Relaxed structures: Cr

Films of Cr with (110) faces were cut to different thicknesses. Each has the bulk's composition, and bare surfaces. The in-plane lattice was held at the bulk's, and all atoms relaxed.

The (110) surface of Cr (Im-3m), 4.0 Å film, relaxed in PBEsol (GPAW) (doubtful):
2
Lattice="2.4386 0 0 -0.8129 2.2992 0 0 0 14.9911" pbc="T T F"
Cr 0.813 1.15 6.601
Cr 0 0 8.391

The (110) surface of Cr (Im-3m), 6.0 Å film, relaxed in PBEsol (GPAW) (doubtful):
3
Lattice="2.4386 0 0 -0.8129 2.2992 0 0 0 16.9823" pbc="T T F"
Cr 0.813 1.15 6.561
Cr 0 0 8.491
Cr 0.813 1.15 10.421

The (110) surface of Cr (Im-3m), 8.0 Å film, relaxed in PBEsol (GPAW) (doubtful):
4
Lattice="2.4386 0 0 -0.8129 2.2992 0 0 0 18.9734" pbc="T T F"
Cr 0.813 1.15 6.557
Cr 0 0 8.482
Cr 0.813 1.15 10.491
Cr 0 0 12.417

The (110) surface of Cr (Im-3m), 10.0 Å film, relaxed in PBEsol (GPAW) (doubtful):
5
Lattice="2.4386 0 0 -0.8129 2.2992 0 0 0 20.9646" pbc="T T F"
Cr 0.813 1.15 6.571
Cr 0 0 8.478
Cr 0.813 1.15 10.482
Cr 0 0 12.486
Cr 0.813 1.15 14.393
